Relaxed structures: InSe

In InSe, one In atom in 16 (site 2 of 2) was replaced by Cu, Mo or Au. All runs used one cell of 32 atoms, in which the atoms and the lattice relaxed.

Cu substituting for In (site 2 of 2) in InSe (P-6m2), 1 in 16, relaxed in r2SCAN+rVV10:
{"group": "P3m1", "cell": {"a": 8.072, "c": 16.319}, "sites": [["Cu", "1a", 0, 0, 0.4001], ["In", "1a", 0, 0, 0.5591], ["In", "1b", "1/3", "2/3", 0.0876], ["In", "1b", "1/3", "2/3", 0.9171], ["In", "3d", 0.0031, 0.5015, 0.4146], ["In", "3d", 0.0056, 0.5028, 0.5836], ["In", "3d", 0.3353, 0.1677, 0.9167], ["In", "3d", 0.3358, 0.1679, 0.0876], ["Se", "1b", "1/3", "2/3", 0.3371], ["Se", "1b", "1/3", "2/3", 0.6649], ["Se", "1c", "2/3", "1/3", 0.1665], ["Se", "1c", "2/3", "1/3", 0.8375], ["Se", "3d", 0.1661, 0.3322, 0.1633], ["Se", "3d", 0.1663, 0.3327, 0.8407], ["Se", "3d", 0.3174, 0.1587, 0.3525], ["Se", "3d", 0.3188, 0.1594, 0.6509]]}

Cu substituting for In (site 2 of 2) in InSe (P-6m2), 1 in 16, relaxed in rVV10:
{"group": "P3m1", "cell": {"a": 8.249, "c": 16.307}, "sites": [["Cu", "1a", 0, 0, 0.3987], ["In", "1a", 0, 0, 0.561], ["In", "1b", "1/3", "2/3", 0.089], ["In", "1b", "1/3", "2/3", 0.9154], ["In", "3d", 0.0001, 0.5001, 0.4129], ["In", "3d", 0.0028, 0.5014, 0.5855], ["In", "3d", 0.3354, 0.1677, 0.9149], ["In", "3d", 0.336, 0.168, 0.089], ["Se", "1b", "1/3", "2/3", 0.336], ["Se", "1b", "1/3", "2/3", 0.6662], ["Se", "1c", "2/3", "1/3", 0.1696], ["Se", "1c", "2/3", "1/3", 0.8342], ["Se", "3d", 0.1661, 0.3322, 0.1661], ["Se", "3d", 0.1664, 0.3327, 0.8375], ["Se", "3d", 0.3166, 0.1583, 0.3485], ["Se", "3d", 0.32, 0.16, 0.6555]]}

Mo substituting for In (site 2 of 2) in InSe (P-6m2), 1 in 16, spin-polarized, relaxed in r2SCAN+rVV10:
{"group": "P3m1", "cell": {"a": 8.047, "c": 16.743}, "sites": [["In", "1a", 0, 0, 0.5625], ["In", "1b", "1/3", "2/3", 0.0834], ["In", "1b", "1/3", "2/3", 0.9174], ["In", "3d", 0.008, 0.504, 0.4224], ["In", "3d", 0.3347, 0.1674, 0.9168], ["In", "3d", 0.3347, 0.1674, 0.0833], ["In", "3d", 0.5002, 0.0004, 0.5879], ["Mo", "1a", 0, 0, 0.3949], ["Se", "1b", "1/3", "2/3", 0.3413], ["Se", "1b", "1/3", "2/3", 0.6628], ["Se", "1c", "2/3", "1/3", 0.1601], ["Se", "1c", "2/3", "1/3", 0.84], ["Se", "3d", 0.1665, 0.3329, 0.1587], ["Se", "3d", 0.1666, 0.3333, 0.842], ["Se", "3d", 0.3196, 0.1598, 0.655], ["Se", "3d", 0.335, 0.1675, 0.3463]]}

Mo substituting for In (site 2 of 2) in InSe (P-6m2), 1 in 16, spin-polarized, relaxed in rVV10:
{"group": "P3m1", "cell": {"a": 8.246, "c": 16.624}, "sites": [["In", "1a", 0, 0, 0.5629], ["In", "1b", "1/3", "2/3", 0.0847], ["In", "1b", "1/3", "2/3", 0.9146], ["In", "3d", 0.009, 0.5045, 0.421], ["In", "3d", 0.335, 0.1675, 0.0853], ["In", "3d", 0.3351, 0.1676, 0.9145], ["In", "3d", 0.5007, 0.0013, 0.5913], ["Mo", "1a", 0, 0, 0.3925], ["Se", "1b", "1/3", "2/3", 0.3375], ["Se", "1b", "1/3", "2/3", 0.6666], ["Se", "1c", "2/3", "1/3", 0.1643], ["Se", "1c", "2/3", "1/3", 0.8357], ["Se", "3d", 0.1664, 0.3327, 0.8382], ["Se", "3d", 0.1667, 0.3335, 0.1617], ["Se", "3d", 0.3183, 0.1591, 0.6586], ["Se", "3d", 0.3262, 0.1631, 0.3432]]}

Au substituting for In (site 2 of 2) in InSe (P-6m2), 1 in 16, relaxed in r2SCAN+rVV10:
{"group": "P3m1", "cell": {"a": 8.11, "c": 16.361}, "sites": [["Au", "1a", 0, 0, 0.4094], ["In", "1a", 0, 0, 0.5708], ["In", "1b", "1/3", "2/3", 0.087], ["In", "1b", "1/3", "2/3", 0.9169], ["In", "3d", 0.0011, 0.5005, 0.4139], ["In", "3d", 0.0049, 0.5024, 0.5825], ["In", "3d", 0.3348, 0.1674, 0.9165], ["In", "3d", 0.3352, 0.1676, 0.0871], ["Se", "1b", "1/3", "2/3", 0.3387], ["Se", "1b", "1/3", "2/3", 0.6626], ["Se", "1c", "2/3", "1/3", 0.1647], ["Se", "1c", "2/3", "1/3", 0.8386], ["Se", "3d", 0.1663, 0.3326, 0.1622], ["Se", "3d", 0.1665, 0.3329, 0.8411], ["Se", "3d", 0.3255, 0.1628, 0.6535], ["Se", "3d", 0.3315, 0.1657, 0.347]]}

Au substituting for In (site 2 of 2) in InSe (P-6m2), 1 in 16, relaxed in rVV10:
{"group": "P3m1", "cell": {"a": 8.288, "c": 16.347}, "sites": [["Au", "1a", 0, 0, 0.4087], ["In", "1a", 0, 0, 0.5736], ["In", "1b", "1/3", "2/3", 0.0884], ["In", "1b", "1/3", "2/3", 0.9151], ["In", "3d", 0.0026, 0.5013, 0.5842], ["In", "3d", 0.3349, 0.1674, 0.9146], ["In", "3d", 0.3354, 0.1677, 0.0884], ["In", "3d", 0.5008, 0.0016, 0.4121], ["Se", "1b", "1/3", "2/3", 0.3374], ["Se", "1b", "1/3", "2/3", 0.6643], ["Se", "1c", "2/3", "1/3", 0.1678], ["Se", "1c", "2/3", "1/3", 0.8352], ["Se", "3d", 0.1663, 0.3326, 0.1648], ["Se", "3d", 0.1665, 0.333, 0.8379], ["Se", "3d", 0.3271, 0.1636, 0.6579], ["Se", "3d", 0.3308, 0.1654, 0.3432]]}
